Trigonal Ca4LiSn2 from first principles

Ca4LiSn2 was derived from Ca4ZnSn2 (R-3m) by replacing Zn by Li.

r2SCAN: meta-GGA DFT (VASP), gave the structure
PBEsol: plane-wave DFT (GPAW), relaxed for itself
PET-OMat-S: machine-learned potential, relaxed for itself

Computing times, on virtual CPUs of a shared AMD EPYC server
Method | k-points | One run
r2SCAN (VASP) | 9×9×9 | not given
PBEsol (GPAW) | 9×9×9 | 11 min on 8 CPUs
MS1 (VASP) | 9×9×9 | not given
PET-OMat-S | n/a | under 1 s on 1 CPU
One run is the wall time to compute the 7-atom cell from scratch, at fixed geometry with those k-points, plus any analysis of its bands, orbitals and charges, which differs between methods.

The density of states is a broadened average over interpolated bands, and can be 20% or more from the value at the Fermi level itself.

Trigonal, R-3m (No. 166, hexagonal axes), with a = 5.352 Å, c = 26.030 Å
Ca 6c (0, 0, 0.1288), 6c (0, 0, 0.3802)
Li 3a (0, 0, 0)
Sn 6c (0, 0, 0.2545)

Property | Method and value
Formation energy (eV/atom) | r2SCAN gives −0.633, PBEsol gives −0.574, PET-OMat-S gives −0.541
Volume per atom (Å³) | r2SCAN gives 30.74, PBEsol gives 29.82, PET-OMat-S gives 30.99
Bulk modulus (GPa) | PET-OMat-S gives 31
Density of states at E_F (states/eV per atom) | r2SCAN gives 0.42, PBEsol gives 0.47

It has no band gap in r2SCAN, and the states at the Fermi level are mainly Ca d.

At 0 K, PET-OMat-S finds no imaginary vibration in a supercell of 28 atoms.